Relaxed structures: Mo3Ga

One point defect at a time was put into Mo3Ga: Ga vacancy; Mo-on-Ga antisite; Mo vacancy. The perfect cell has 32 atoms. Its lattice was held, and the atoms relaxed.

Mo3Ga (Pm-3n), relaxed in PBE (Quantum ESPRESSO):
{"group": "Pm-3n", "cell": {"a": 4.959}, "sites": [["Ga", "2a", 0, 0, 0], ["Mo", "6d", 0, 0.25, 0.5]]}

A neutral Ga vacancy in Mo3Ga (Pm-3n), 32-atom cell, relaxed in PBE (Quantum ESPRESSO):
{"group": "Im-3", "cell": {"a": 9.918}, "sites": [["Ga", "6b", 0, 0, 0.5], ["Ga", "8c", 0.25, 0.25, 0.25], ["Mo", "24g", 0, 0.1231, 0.245], ["Mo", "24g", 0, 0.3747, 0.2499]]}

A neutral Mo-on-Ga antisite in Mo3Ga (Pm-3n), 32-atom cell, relaxed in PBE (Quantum ESPRESSO):
{"group": "Im-3", "cell": {"a": 9.918}, "sites": [["Ga", "6b", 0, 0, 0.5], ["Ga", "8c", 0.25, 0.25, 0.25], ["Mo", "2a", 0, 0, 0], ["Mo", "24g", 0, 0.125, 0.2514], ["Mo", "24g", 0, 0.3744, 0.2475]]}

A neutral Mo vacancy in Mo3Ga (Pm-3n), 32-atom cell, relaxed in PBE (Quantum ESPRESSO):
{"group": "I-4m2", "cell": {"a": 9.918, "c": 9.918}, "sites": [["Ga", "8i", 0, 0.2432, 0.1197], ["Ga", "8i", 0, 0.2472, 0.6225], ["Mo", "2b", 0, 0, 0.5], ["Mo", "2c", 0, 0.5, 0.25], ["Mo", "2d", 0, 0.5, 0.75], ["Mo", "4e", 0, 0, 0.2411], ["Mo", "4f", 0, 0.5, 0.0008], ["Mo", "16j", 0.1244, 0.2531, 0.8709], ["Mo", "16j", 0.1249, 0.2517, 0.3735]]}
